Computed properties of ZrTiPt2Pd4 (P4/mmm)

This crystal was derived from HfPtPd2 (P4/mmm) by replacing 50% of the Hf by Zr in an ordered pattern, then replacing Hf by Ti.

Method
r2SCAN: meta-GGA DFT (VASP), gave the structure
PBEsol: plane-wave DFT (GPAW), relaxed for itself
SevenNet-0: machine-learned potential, relaxed for itself
rev-vdW-DF2: plane-wave DFT (VASP), relaxed for itself

Computing times, on virtual CPUs of a shared Intel Xeon server
Method | k-points | One run
r2SCAN (VASP) | 7×7×9 | not given
PBEsol (GPAW) | 7×7×9 | 2.4 min on 4 CPUs
rev-vdW-DF2 (VASP) | 7×7×9 | not given
TM (VASP) | 7×7×9 | not given
SevenNet-0 | n/a | under 1 s on 1 CPU
One run is the wall time to compute the 8-atom cell from scratch, at fixed geometry with those k-points, plus any analysis of its bands, orbitals and charges, which differs between methods.

Optical values are for the mean permittivity over polarisations, from direct transitions, broadened by 0.1 eV or more, and lack excitons, local fields and phonons. They have a k-mesh of their own (12×12×16), which can leave them a few per cent off. Free electrons have Gaussian fillings of 0.2 eV here, and an assumed damping of 0.1 eV. In tests on known metals, the reflectance of orange or red light was typically 5 points off, but up to 30 in coloured ones such as copper and gold. In tests on known crystals, the index and extinction at 193 nm were typically 0.1 off, and at times 0.6. The density of states is a broadened average over interpolated bands, and can be 20% or more from the value at the Fermi level itself.

Structure
The crystal is tetragonal (P4/mmm). Its primitive cell in POSCAR format:
ZrTiPt2Pd4
1.0
0 -3.9384 3.9384
0 3.9384 3.9384
-4.0007 0 0
Pd Zr Ti Pt
4 1 1 2
Direct
0.7459 0.2541 0.5
0.2541 0.7459 0.5
0.2541 0.2541 0.5
0.7459 0.7459 0.5
0 0 0
0.5 0.5 0
0 0.5 0
0.5 0 0

Stability
At 0 K, SevenNet-0 finds no imaginary vibration in a supercell of 64 atoms.

Properties
Property | r2SCAN | PBEsol | SevenNet-0 | rev-vdW-DF2
Formation energy (eV/atom) | −0.858 | −0.838 | −0.805 | −0.828
Volume per atom (Å³) | 15.51 | 15.18 | 15.98 | 15.50
Reflectance at 589 nm (%) | 63.6 | 62.1 | n/a | n/a
Refractive index at 589 nm | 5.31 | 5.01 | n/a | n/a
Extinction coefficient at 193 nm | 2.03 | 1.93 | n/a | n/a
Bulk modulus (GPa) | n/a | n/a | 193 | n/a
Density of states at E_F (states/eV per atom) | 0.32 | 0.38 | n/a | 0.40

It has no band gap in r2SCAN.